Relaxed structures: Mg2SiO4

Hydrostatic pressure was applied to Mg2SiO4. The atoms and the lattice relaxed at each pressure.

Mg2SiO4 (Fd-3m), relaxed in vdW-DF-C09 (SIESTA):
{"group": "Fd-3m", "origin": 2, "cell": {"a": 8.115}, "sites": [["Mg", "16c", 0, 0, 0], ["O", "32e", 0.0049, 0.0049, 0.7451], ["Si", "8b", 0.125, 0.125, 0.625]]}

Mg2SiO4 (Fd-3m), at 2.5 GPa, relaxed in PBEsol (VASP):
{"group": "Fd-3m", "origin": 2, "cell": {"a": 8.042}, "sites": [["Mg", "16c", 0, 0, 0], ["O", "32e", 0.0052, 0.0052, 0.7448], ["Si", "8b", 0.125, 0.125, 0.625]]}

Mg2SiO4 (Fd-3m), at 2.5 GPa, relaxed in revTPSS (VASP):
{"group": "Fd-3m", "origin": 2, "cell": {"a": 8.067}, "sites": [["Mg", "16c", 0, 0, 0], ["O", "32e", 0.0054, 0.0054, 0.7446], ["Si", "8b", 0.125, 0.125, 0.625]]}

Mg2SiO4 (Fd-3m), at 5 GPa, relaxed in PBEsol (VASP):
{"group": "Fd-3m", "origin": 2, "cell": {"a": 8.008}, "sites": [["Mg", "16c", 0, 0, 0], ["O", "32e", 0.005, 0.005, 0.745], ["Si", "8b", 0.125, 0.125, 0.625]]}

Mg2SiO4 (Fd-3m), at 5 GPa, relaxed in revTPSS (VASP):
{"group": "Fd-3m", "origin": 2, "cell": {"a": 8.033}, "sites": [["Mg", "16c", 0, 0, 0], ["O", "32e", 0.0052, 0.0052, 0.7448], ["Si", "8b", 0.125, 0.125, 0.625]]}

Mg2SiO4 (Fd-3m), at 7.5 GPa, relaxed in PBEsol (VASP):
{"group": "Fd-3m", "origin": 2, "cell": {"a": 7.977}, "sites": [["Mg", "16c", 0, 0, 0], ["O", "32e", 0.0049, 0.0049, 0.7451], ["Si", "8b", 0.125, 0.125, 0.625]]}

Mg2SiO4 (Fd-3m), at 7.5 GPa, relaxed in revTPSS (VASP):
{"group": "Fd-3m", "origin": 2, "cell": {"a": 8.001}, "sites": [["Mg", "16c", 0, 0, 0], ["O", "32e", 0.005, 0.005, 0.745], ["Si", "8b", 0.125, 0.125, 0.625]]}

Mg2SiO4 (Fd-3m), at 7.5 GPa, relaxed in vdW-DF-C09 (SIESTA):
{"group": "Fd-3m", "origin": 2, "cell": {"a": 8.011}, "sites": [["Mg", "16c", 0, 0, 0], ["O", "32e", 0.0045, 0.0045, 0.7455], ["Si", "8b", 0.125, 0.125, 0.625]]}
